Computed properties of Hf2Fe2Ir2InGa (P-4m2)

This crystal was built from HfFeIrGa (F-43m) by making a 2 + 2 superlattice of Ga and Al (001) planes, then replacing Al by In.

We optimised the atoms and lattice with plane-wave r2SCAN in VASP, keeping the symmetry. For comparison we relaxed it with PBEsol (VASP) and the machine-learned potential PET-OMat-S.

Computing times, on virtual CPUs of a shared Intel Xeon server
Method | k-points | One run
r2SCAN (VASP) | 7×7×3 | 3.5 min on 6 CPUs
PBEsol (VASP) | 7×7×3 | 2 min on 8 CPUs
PET-OMat-S | n/a | under 1 s on 1 CPU
One run is the wall time to compute the 16-atom cell from scratch, at fixed geometry with those k-points, plus any analysis of its bands, orbitals and charges, which differs between methods.

The properties listed below are for a state with no moment on Fe. Optical values are for the mean permittivity over polarisations, from direct transitions, broadened by 0.1 eV or more, and lack excitons, local fields and phonons. They have a k-mesh of their own (10×10×4), which can leave them a few per cent off. Free electrons have Gaussian fillings of 0.2 eV here, and an assumed damping of 0.1 eV. In tests on known metals, the reflectance of orange or red light was typically 5 points off, but up to 30 in coloured ones such as copper and gold. In tests on known crystals, the index and extinction at 193 nm were typically 0.1 off, and at times 0.6.

The crystal is tetragonal (P-4m2). Its primitive cell in fractional coordinates:
a, b, c = 4.413, 4.413, 12.5 Å; α, β, γ = 90°, 90°, 90°
Fe 0.5 0 0.125
Fe 0.5 0 0.625
Fe 0 0.5 0.3831
Fe 0 0.5 0.8669
In 0.5 0.5 0.9973
In 0 0 0.2527
Ga 0.5 0.5 0.502
Ga 0 0 0.748
Hf 0 0 0.9955
Hf 0 0 0.5048
Hf 0.5 0.5 0.2545
Hf 0.5 0.5 0.7452
Ir 0 0.5 0.125
Ir 0 0.5 0.625
Ir 0.5 0 0.3837
Ir 0.5 0 0.8663

At 0 K, PET-OMat-S finds no imaginary vibration in a supercell of 64 atoms.

Formation energy (eV/atom): r2SCAN gives −0.477, PBEsol gives −0.520, PET-OMat-S gives −0.467
Volume per atom (Å³): r2SCAN gives 15.21, PBEsol gives 14.96, PET-OMat-S gives 15.56
Reflectance at 589 nm (%): r2SCAN gives 52.4, PBEsol gives 54.3
Refractive index at 589 nm: r2SCAN gives 4.30, PBEsol gives 4.27
Extinction coefficient at 193 nm: r2SCAN gives 2.41, PBEsol gives 2.37
Bulk modulus (GPa): PET-OMat-S gives 177

It has no band gap in r2SCAN, and the states at the Fermi level are mainly Fe d and Ir d.